Computed properties of CaTcF6 (P312)

The starting structure is a calculated one from the Alexandria database (agm005747243).

VASP relaxed the cell in PBEsol, with PBE PAW potentials (F, Ca_sv, Tc_pv), a 520 eV cutoff, Gaussian smearing of 0.1 eV. A copy was also relaxed with the machine-learned potential PET-MAD-S 1.6, r2SCAN (VASP) and GAM (VASP).

Computing times, on virtual CPUs of a shared Intel Xeon server
Method | k-points | One run
PBEsol (VASP) | 8×8×7 | 2.9 min on 1 CPU
GAM (VASP) | 8×8×7 | 1.9 min on 2 CPUs
r2SCAN (VASP) | 8×8×7 | 99 s on 6 CPUs
PET-MAD-S 1.6 | n/a | under 1 s on 1 CPU
One run is the wall time to compute the 8-atom cell from scratch, at fixed geometry with those k-points, plus any analysis of its bands, orbitals and charges, which differs between methods.

GAM is a nonseparable gradient functional of the Minnesota family, made for molecules, including those with transition metals. The density of states is a broadened average over interpolated bands, and can be 20% or more from the value at the Fermi level itself. A review of the runs doubts the density of states, as the average over energy may be far from the value at the Fermi level itself, and can even change the other way.

The crystal is trigonal (P312). Its primitive cell in extended XYZ format, in Å:
8
Lattice="5.2152 0 0 -2.6076 4.5165 0 0 0 5.0018" pbc="T T T"
F -0.745 1.645 1.356
F 1.555 3.048 1.356
F -0.81 4.339 1.356
F 0.81 4.339 3.646
F 0.745 1.645 3.646
F -1.555 3.048 3.646
Ca 0 0 0
Tc 0 3.011 2.501

At 0 K, PET-MAD-S 1.6 finds no imaginary vibration in a supercell of 64 atoms. In PBEsol another structure, of space group Fm-3m, lies 22 meV/atom lower.

Formation energy (eV/atom): PBEsol gives −2.676, PET-MAD-S 1.6 gives −2.887, r2SCAN gives −2.894, GAM gives −2.658
Volume per atom (Å³): PBEsol gives 14.73, PET-MAD-S 1.6 gives 14.56, r2SCAN gives 14.70, GAM gives 15.40
Bulk modulus (GPa): PET-MAD-S 1.6 gives 34
Density of states at E_F (states/eV per atom): PBEsol gives 2.00, r2SCAN gives 2.02, GAM gives 2.03

It has no band gap in PBEsol, and the states at the Fermi level are mainly Tc d and F p. PBEsol+DMFT in the program w2dynamics has no result, as its moments came out too far above those with which the cell was relaxed.